Relaxed structures: Ta2Ni3Ge

Films of Ta2Ni3Ge with (10-10) faces were cut to different thicknesses. Each has the bulk's composition, and bare surfaces. Indices refer to the conventional cell of the ordered crystal (P63/mmc). The in-plane lattice was held at the bulk's, and all atoms relaxed.

Ta2Ni3Ge (P63/mmc), relaxed in r2SCAN:
{"group": "P6_3/mmc", "cell": {"a": 4.853, "c": 7.718}, "sites": [["Ge", "2a", 0, 0, 0], ["Ni", "6h", 0.1712, 0.3425, 0.75], ["Ta", "4f", "1/3", "2/3", 0.0589]]}

Ta2Ni3Ge (P63/mmc), relaxed in PBEsol:
{"group": "P6_3/mmc", "cell": {"a": 4.84, "c": 7.677}, "sites": [["Ge", "2a", 0, 0, 0], ["Ni", "6h", 0.1713, 0.3425, 0.75], ["Ta", "4f", "1/3", "2/3", 0.0585]]}

The (10-10) surface of Ta2Ni3Ge (P63/mmc), 4.2 Å film, relaxed in r2SCAN:
12
Lattice="4.8531 0 0 0 7.718 0 0 0 15.8716" pbc="T T F"
Ni 2.427 1.93 6.582
Ta 0 0.411 6.732
Ta 0 3.448 6.732
Ni 1.157 5.789 7.197
Ni 3.697 5.789 7.197
Ge 2.427 0 7.936
Ge 2.427 3.859 7.936
Ni 1.157 1.93 8.675
Ni 3.697 1.93 8.675
Ta 0 4.27 9.14
Ta 0 7.307 9.14
Ni 2.427 5.789 9.29

The (10-10) surface of Ta2Ni3Ge (P63/mmc), 4.2 Å film, relaxed in PBEsol:
12
Lattice="4.8405 0 0 0 7.6769 0 0 0 15.8716" pbc="T T F"
Ni 2.42 1.919 6.561
Ta 0 0.477 6.757
Ta 0 3.361 6.757
Ni 1.159 5.758 7.195
Ni 3.682 5.758 7.195
Ge 2.42 0 7.936
Ge 2.42 3.838 7.936
Ni 1.159 1.919 8.676
Ni 3.682 1.919 8.676
Ta 0 4.316 9.115
Ta 0 7.2 9.115
Ni 2.42 5.758 9.31

The (10-10) surface of Ta2Ni3Ge (P63/mmc), 8.4 Å film, relaxed in r2SCAN:
24
Lattice="4.8531 0 0 0 7.718 0 0 0 20.0635" pbc="T T F"
Ni 2.427 1.93 6.551
Ta 0 0.547 6.689
Ta 0 3.312 6.689
Ni 1.142 5.789 7.24
Ni 3.711 5.789 7.24
Ge 2.427 3.883 7.847
Ge 2.427 7.694 7.847
Ni 1.204 1.93 8.692
Ni 3.649 1.93 8.692
Ta 0 4.293 9.292
Ta 0 7.284 9.292
Ni 2.427 5.789 9.356
Ni 0 1.93 10.708
Ta 2.427 0.434 10.771
Ta 2.427 3.425 10.771
Ni 1.223 5.789 11.371
Ni 3.63 5.789 11.371
Ge 0 0.024 12.216
Ge 0 3.835 12.216
Ni 1.285 1.93 12.824
Ni 3.568 1.93 12.824
Ta 2.427 4.406 13.374
Ta 2.427 7.171 13.374
Ni 0 5.789 13.513

The (10-10) surface of Ta2Ni3Ge (P63/mmc), 8.4 Å film, relaxed in PBEsol:
24
Lattice="4.8405 0 0 0 7.6769 0 0 0 20.0635" pbc="T T F"
Ni 2.42 1.919 6.545
Ta 0 0.552 6.707
Ta 0 3.286 6.707
Ni 1.139 5.758 7.239
Ni 3.701 5.758 7.239
Ge 2.42 3.863 7.858
Ge 2.42 7.652 7.858
Ni 1.2 1.919 8.688
Ni 3.641 1.919 8.688
Ta 0 4.273 9.3
Ta 0 7.243 9.3
Ni 2.42 5.758 9.362
Ni 0 1.919 10.702
Ta 2.42 0.434 10.764
Ta 2.42 3.404 10.764
Ni 1.22 5.758 11.376
Ni 3.62 5.758 11.376
Ge 0 0.025 12.205
Ge 0 3.813 12.205
Ni 1.281 1.919 12.824
Ni 3.56 1.919 12.824
Ta 2.42 4.391 13.357
Ta 2.42 7.125 13.357
Ni 0 5.758 13.518

The (10-10) surface of Ta2Ni3Ge (P63/mmc), 12.6 Å film, relaxed in r2SCAN:
36
Lattice="4.8531 0 0 0 7.718 0 0 0 24.2554" pbc="T T F"
Ni 2.427 1.93 6.548
Ta 0 0.562 6.67
Ta 0 3.297 6.67
Ni 1.14 5.789 7.251
Ni 3.714 5.789 7.251
Ge 2.427 3.883 7.831
Ge 2.427 7.694 7.831
Ni 1.2 1.93 8.691
Ni 3.653 1.93 8.691
Ta 0 4.292 9.279
Ta 0 7.285 9.279
Ni 2.427 5.789 9.364
Ta 2.427 0.446 10.728
Ni 0 1.93 10.707
Ta 2.427 3.413 10.728
Ni 1.24 5.789 11.397
Ni 3.613 5.789 11.397
Ge 0 0 12.128
Ge 0 3.859 12.128
Ni 1.24 1.93 12.859
Ni 3.613 1.93 12.859
Ta 2.427 4.305 13.528
Ni 0 5.789 13.548
Ta 2.427 7.272 13.528
Ni 2.427 1.93 14.891
Ta 0 0.433 14.977
Ta 0 3.426 14.977
Ni 1.2 5.789 15.564
Ni 3.653 5.789 15.564
Ge 2.427 0.024 16.424
Ge 2.427 3.835 16.424
Ni 1.14 1.93 17.004
Ni 3.714 1.93 17.004
Ta 0 4.421 17.586
Ta 0 7.156 17.586
Ni 2.427 5.789 17.707

The (10-10) surface of Ta2Ni3Ge (P63/mmc), 12.6 Å film, relaxed in PBEsol:
36
Lattice="4.8405 0 0 0 7.6769 0 0 0 24.2554" pbc="T T F"
Ni 2.42 1.919 6.546
Ta 0 0.561 6.699
Ta 0 3.278 6.699
Ni 1.138 5.758 7.252
Ni 3.703 5.758 7.252
Ge 2.42 3.863 7.851
Ge 2.42 7.653 7.851
Ni 1.196 1.919 8.691
Ni 3.644 1.919 8.691
Ta 0 4.273 9.297
Ta 0 7.242 9.297
Ni 2.42 5.758 9.369
Ta 2.42 0.442 10.736
Ni 0 1.919 10.705
Ta 2.42 3.397 10.736
Ni 1.237 5.758 11.399
Ni 3.603 5.758 11.399
Ge 0 0 12.128
Ge 0 3.838 12.128
Ni 1.237 1.919 12.857
Ni 3.603 1.919 12.857
Ta 2.42 4.28 13.519
Ta 2.42 7.235 13.519
Ni 0 5.758 13.551
Ni 2.42 1.919 14.886
Ta 0 0.435 14.958
Ta 0 3.404 14.958
Ni 1.196 5.758 15.564
Ni 3.644 5.758 15.564
Ge 2.42 0.024 16.405
Ge 2.42 3.814 16.405
Ni 1.138 1.919 17.003
Ni 3.703 1.919 17.003
Ta 0 4.399 17.557
Ta 0 7.116 17.557
Ni 2.42 5.758 17.71
